Relaxed structures: AlGa4NAs4

In AlGa4NAs4, every As atom was replaced by P or Sb. Each began in the structure of AlGa4NAs4, and the atoms and the lattice relaxed within its symmetry.

AlGa4NP4 (R3m), relaxed in PBEsol:
{"group": "R3m", "cell": {"a": 3.707, "c": 45.68}, "sites": [["Al", "3a", 0, 0, 0.4066], ["Ga", "3a", 0, 0, 0.0031], ["Ga", "3a", 0, 0, 0.1967], ["Ga", "3a", 0, 0, 0.6], ["Ga", "3a", 0, 0, 0.7929], ["N", "3a", 0, 0, 0.7498], ["P", "3a", 0, 0, 0.1454], ["P", "3a", 0, 0, 0.355], ["P", "3a", 0, 0, 0.5486], ["P", "3a", 0, 0, 0.9519]]}

AlGa4NSb4 (R3m), unstable to distortion according to a learned potential, relaxed in PBEsol:
{"group": "R3m", "cell": {"a": 4.11, "c": 50.791}, "sites": [["Al", "3a", 0, 0, 0.59], ["Ga", "3a", 0, 0, 0.2114], ["Ga", "3a", 0, 0, 0.4002], ["Ga", "3a", 0, 0, 0.8052], ["Ga", "3a", 0, 0, 0.9954], ["N", "3a", 0, 0, 0.2494], ["Sb", "3a", 0, 0, 0.0472], ["Sb", "3a", 0, 0, 0.4519], ["Sb", "3a", 0, 0, 0.6426], ["Sb", "3a", 0, 0, 0.8566]]}

AlGa4NSb4 (R3m), unstable to distortion according to a learned potential, relaxed in HSE06:
{"group": "R3m", "cell": {"a": 4.136, "c": 50.76}, "sites": [["Al", "3a", 0, 0, 0.4096], ["Ga", "3a", 0, 0, 0.0047], ["Ga", "3a", 0, 0, 0.195], ["Ga", "3a", 0, 0, 0.5999], ["Ga", "3a", 0, 0, 0.7889], ["N", "3a", 0, 0, 0.7508], ["Sb", "3a", 0, 0, 0.1432], ["Sb", "3a", 0, 0, 0.3572], ["Sb", "3a", 0, 0, 0.5479], ["Sb", "3a", 0, 0, 0.9527]]}

AlGa4NP4 (R3m), held on the lattice of AlGa4NAs4, relaxed in r2SCAN:
{"group": "R3m", "cell": {"a": 3.843, "c": 47.262}, "sites": [["Al", "3a", 0, 0, 0.4063], ["Ga", "3a", 0, 0, 0.0032], ["Ga", "3a", 0, 0, 0.1968], ["Ga", "3a", 0, 0, 0.6], ["Ga", "3a", 0, 0, 0.7931], ["N", "3a", 0, 0, 0.7507], ["P", "3a", 0, 0, 0.1452], ["P", "3a", 0, 0, 0.3548], ["P", "3a", 0, 0, 0.5484], ["P", "3a", 0, 0, 0.9516]]}

AlGa4NP4 (R3m), held on the lattice of AlGa4NAs4, relaxed in PBEsol:
{"group": "R3m", "cell": {"a": 3.837, "c": 47.246}, "sites": [["Al", "3a", 0, 0, 0.5935], ["Ga", "3a", 0, 0, 0.2069], ["Ga", "3a", 0, 0, 0.4], ["Ga", "3a", 0, 0, 0.8033], ["Ga", "3a", 0, 0, 0.9968], ["N", "3a", 0, 0, 0.2494], ["P", "3a", 0, 0, 0.0484], ["P", "3a", 0, 0, 0.4516], ["P", "3a", 0, 0, 0.6452], ["P", "3a", 0, 0, 0.8548]]}

AlGa4NP4 (R3m), held on the lattice of AlGa4NAs4, relaxed in HSE06:
{"group": "R3m", "cell": {"a": 3.85, "c": 47.361}, "sites": [["Al", "3a", 0, 0, 0.5937], ["Ga", "3a", 0, 0, 0.2071], ["Ga", "3a", 0, 0, 0.4], ["Ga", "3a", 0, 0, 0.8033], ["Ga", "3a", 0, 0, 0.9967], ["N", "3a", 0, 0, 0.2493], ["P", "3a", 0, 0, 0.0483], ["P", "3a", 0, 0, 0.4516], ["P", "3a", 0, 0, 0.6451], ["P", "3a", 0, 0, 0.8549]]}
